Relaxed structures: Lu

In pure Lu, every Lu atom was replaced by Ti, Y or La. Each began in the structure of Lu, and the atoms and the lattice relaxed within its symmetry.

Lu (P63/mmc), relaxed in PBE+SOC (VASP):
{"group": "P6_3/mmc", "cell": {"a": 3.503, "c": 5.454}, "sites": [["Lu", "2c", "1/3", "2/3", 0.25]]}

Ti (P63/mmc), relaxed in PBE+SOC (VASP):
{"group": "P6_3/mmc", "cell": {"a": 2.935, "c": 4.65}, "sites": [["Ti", "2c", "1/3", "2/3", 0.25]]}

Y (P63/mmc), relaxed in PBE+SOC (VASP):
{"group": "P6_3/mmc", "cell": {"a": 3.655, "c": 5.671}, "sites": [["Y", "2c", "1/3", "2/3", 0.25]]}

La (P63/mmc), relaxed in PBEsol (GPAW):
{"group": "P6_3/mmc", "cell": {"a": 3.664, "c": 5.972}, "sites": [["La", "2c", "1/3", "2/3", 0.25]]}

La (P63/mmc), relaxed in PBE+SOC (VASP):
{"group": "P6_3/mmc", "cell": {"a": 3.782, "c": 6.072}, "sites": [["La", "2c", "1/3", "2/3", 0.25]]}
